Crystal record: Ti2RhN (R-3m)

The starting structure is a calculated one from the Alexandria database (agm001928103).

Structure relaxed by r2SCAN in our DFT code. Relaxed separately: the hybrid HSE06 (our DFT code).

Computing times, on virtual CPUs of a shared AMD EPYC server
Method | k-points | One run
r2SCAN (our DFT code) | 14×14×14 | 40 s on 1 CPU
r2SCAN+SOC (our DFT code) | 14×14×14 | 2.6 min on 2 CPUs
HISS (our DFT code) | 11×11×11 | 32 s on 6 CPUs
HSE06 (our DFT code) | 11×11×11 | 32 s on 6 CPUs
RPA@r2SCAN (VASP) | n/a | not given
One run is the wall time to compute the 4-atom cell from scratch, at fixed geometry with those k-points, plus any analysis of its bands, orbitals and charges, which differs between methods. The RPA's time for a cell covers about twenty starts of its program, on the primitive cell and several k-meshes, which count as one run.

The plasma energy is the unscreened one, from the bands' slopes on the Fermi surface, which was sampled on a fine grid of its own, and not on the k-mesh. It is not the plasmon's energy, which is shifted by transitions between bands. Among metals that have been measured, Drude fits to optical data mostly come within 10% of such values for simple and noble metals. They are up to about 40% lower for transition metals and their compounds, and lower still for strongly correlated ones. The mean over directions is a root mean square, and can be far from the value in any one direction: here the values in the basal plane and along c differ by a factor of up to 1.6. The resistivity is only the part that phonons cause in a perfect, ordered crystal, by the Boltzmann equation with harmonic phonons and no thermal expansion. In tests, half of 74 compounds measured 1.1 to 2 times r2SCAN's value, or 1.2 to 2.1 times PBEsol's, in part from their defects. A quarter measured more, carbides often several times as much, and a few about a third less than was computed. With a mean free path under about 3 nm a real metal's resistivity begins to saturate. That is left out, and may be why PBEsol puts titanium's and vanadium's about 25% high. Vanadium's is 60% high in r2SCAN, which makes its coupling too strong. The mean over directions is the inverse of the mean conductivity, and is near a polycrystal's value. HSE06 tends to make a metal's bands too wide and its moments too large, so a GGA is often nearer to measurement.

The crystal is trigonal (R-3m). Its primitive cell in POSCAR format:
Ti2RhN
1.0
-2.9392 0 0
1.4696 -2.5454 0
1.4696 0.8485 6.5764
N Ti Rh
1 2 1
Direct
0 0.5 0.5
0.4547 0.2274 0.6821
0.5453 0.7726 0.3179
0 0 0

At 0 K, r2SCAN finds no imaginary vibration in a supercell of 500 atoms. The RPA's numerical error is about 5 meV per atom in a crystal with a clear gap and 15 in one without, or at times three times that, so it doesn't resolve smaller differences. In RPA@r2SCAN (VASP), at the r2SCAN geometry, this crystal's formation energy from the elements is −1.170 eV/atom.

Property | r2SCAN | HSE06
Formation energy (eV/atom) | −1.303 | −1.310
Volume per atom (Å³) | 12.30 | 12.13
Resistivity from phonons at 300 K (mean over directions), in μΩ cm | 37.5 | n/a
Drude plasma energy (mean over directions), in eV | 4.51 | n/a

It has no band gap in r2SCAN, and the states at the Fermi level are mainly Ti d and Rh d. It has none in HISS or HSE06 either.